Relaxed structures: Ru

The outermost plane of Ru on both faces of a (0001) film of Ru was replaced by Fe, Pd or Pt. The film has 6 atoms in its cell. They relaxed, at the in-plane lattice that an earlier step gave it.

A (0001) film of Ru, about 13 Å thick, relaxed in PBEsol (VASP):
6
Lattice="2.692 0 0 -1.346 2.3313 0 0 0 23.6064" pbc="T T F"
Ru 0 1.554 6.573
Ru 1.346 0.777 8.607
Ru 0 1.554 10.732
Ru 1.346 0.777 12.875
Ru 0 1.554 14.999
Ru 1.346 0.777 17.034

A (0001) film of Ru, about 13 Å thick, with Fe for the outermost Ru, spin-polarized, relaxed in PBEsol (VASP) (doubtful):
6
Lattice="2.692 0 0 -1.346 2.3313 0 0 0 23.4605" pbc="T T F"
Fe 0 1.554 6.537
Ru 1.346 0.777 8.561
Ru 0 1.554 10.671
Ru 1.346 0.777 12.79
Ru 0 1.554 14.9
Fe 1.346 0.777 16.923

A (0001) film of Ru, about 13 Å thick, with Pd for the outermost Ru, relaxed in PBEsol (VASP):
6
Lattice="2.692 0 0 -1.346 2.3313 0 0 0 23.4605" pbc="T T F"
Pd 0 1.554 6.377
Ru 1.346 0.777 8.6
Ru 0 1.554 10.669
Ru 1.346 0.777 12.791
Ru 0 1.554 14.861
Pd 1.346 0.777 17.084

A (0001) film of Ru, about 13 Å thick, with Pt for the outermost Ru, relaxed in PBEsol (VASP):
6
Lattice="2.692 0 0 -1.346 2.3313 0 0 0 23.4605" pbc="T T F"
Pt 0 1.554 6.349
Ru 1.346 0.777 8.594
Ru 0 1.554 10.664
Ru 1.346 0.777 12.797
Ru 0 1.554 14.867
Pt 1.346 0.777 17.112
